RbNa4CuO2Se (P4/mmm)

This crystal was derived from KNa4CuO2Se (P4/mmm) by replacing K by Rb.

How was it computed?
The geometry is from r2SCAN (our DFT code, 500 eV cutoff) under symmetry constraints. Values from the hybrid HSE06 (VASP), PBEsol (our DFT code) and the machine-learned potential MACE-MPA-0 follow a separate relaxation.

Computing times, on virtual CPUs of a shared AMD EPYC server
Method | k-points | One run
r2SCAN (our DFT code) | 6×6×3 | 40 s on 1 CPU
PBEsol (our DFT code) | 6×6×3 | 19 s on 1 CPU
r2SCAN+D3(BJ) (our DFT code) | 6×6×3 | 25 s on 1 CPU
HSE12 (our DFT code) | 4×4×2 | 66 s on 1 CPU
HSE06 (VASP) | 4×4×2 | not given
MACE-MPA-0 | n/a | under 1 s on 1 CPU
One run is the wall time to compute the 9-atom cell from scratch, at fixed geometry with those k-points, plus any analysis of its bands, orbitals and charges, which differs between methods. Semilocal runs correct the energies, forces and stresses of HSE12 (our DFT code) and HSE06 (VASP) for a coarse k-mesh, and a single run's time leaves them out.

The HSE06 k-mesh is coarse, which can put its gap about 0.05 eV off.

Where are the atoms?
The crystal is tetragonal (P4/mmm). Its primitive cell in extended XYZ format, in Å:
9
Lattice="0 4.6861 0 0 0 4.6861 8.9306 0 0" pbc="T T T"
O 2.686 0 0
O 6.244 0 0
Na 2.303 0 2.343
Na 6.627 0 2.343
Na 2.303 2.343 0
Na 6.627 2.343 0
Rb 0 0 0
Cu 4.465 0 0
Se 0 2.343 2.343

What is known of its stability?
At 0 K, r2SCAN finds no imaginary vibration at the zone centre, though MACE-MPA-0 finds a vibration that is very soft or unstable.

What does the calculation predict?
Property | r2SCAN | HSE06 | PBEsol | MACE-MPA-0
Band gap (eV) | 1.79 | 2.58 | 1.35 | n/a
Formation energy (eV/atom) | −1.202 | −1.118 | −1.062 | −1.130
Volume per atom (Å³) | 21.79 | 22.03 | 21.60 | 22.88
Mean static permittivity | 8.6 | n/a | 9.3 | n/a
Bulk modulus (GPa) | n/a | n/a | 34 | 36
Harmonic-mean electron mass (m_e) | 0.671 | n/a | 0.561 | n/a

In r2SCAN the gap is indirect; the valence edge is mainly Cu d and O p; the conduction edge is mainly Na s and Cu d. mBEEF in the program VASP has no result, as its relaxation didn't settle in 14 steps.